Crystal record: Ta3NbW4 (P4/mmm)

Ta3NbW4 was modelled from Ta3VW4 (P4/mmm) by replacing V by Nb.

How was it computed?
r2SCAN: meta-GGA DFT (our DFT code), gave the structure
HSE06: hybrid DFT (our DFT code), relaxed for itself
PBEsol: plane-wave DFT (our DFT code), relaxed for itself

Computing times, on virtual CPUs of a shared AMD EPYC server
Method | k-points | One run
r2SCAN (our DFT code) | 11×11×3 | 41 s on 1 CPU
PBEsol (our DFT code) | 11×11×3 | 19 s on 1 CPU
LAK (VASP) | 11×11×3 | not given
HSE06 (our DFT code) | 9×9×3 | 33 s on 6 CPUs
One run is the wall time to compute the 8-atom cell from scratch, at fixed geometry with those k-points, plus any analysis of its bands, orbitals and charges, which differs between methods.

The resistivity is only the part that phonons cause in a perfect, ordered crystal, by the Boltzmann equation with harmonic phonons and no thermal expansion. In tests, half of 74 compounds measured 1.1 to 2 times r2SCAN's value, or 1.2 to 2.1 times PBEsol's, in part from their defects. A quarter measured more, carbides often several times as much, and a few about a third less than was computed. Spin-orbit coupling is left out, and can matter with Ta or W: in tests with Ta, W, Re, Ir and Pt, leaving it out put the resistivity 4 to 36% low. The mean over directions is the inverse of the mean conductivity, and is near a polycrystal's value. HSE06 tends to make a metal's bands too wide and its moments too large, so a GGA is often nearer to measurement.

Where are the atoms?
The crystal is tetragonal, P4/mmm (No. 123), with a = 3.229 Å, c = 12.886 Å. Its sites are Nb 1b (0, 0, 1/2); Ta 1a (0, 0, 0), 2g (0, 0, 0.2498); W 2h (1/2, 1/2, 0.1249), 2h (1/2, 1/2, 0.3751).

What does the calculation predict?
Method | Formation energy (eV/atom) | Volume per atom (Å³) | Resistivity from phonons at 300 K (mean over directions), in μΩ cm | Bulk modulus (GPa)
r2SCAN | −0.082 | 16.79 | 7.21 | n/a
HSE06 | −0.079 | 16.75 | n/a | 259
PBEsol | −0.088 | 16.50 | 5.66 | 260

It has no band gap in r2SCAN, and the states at the Fermi level are mainly W d and Ta d. It has none in HSE06 either.

What is known of its stability?
At 0 K, r2SCAN finds no imaginary vibration in a supercell of 256 atoms.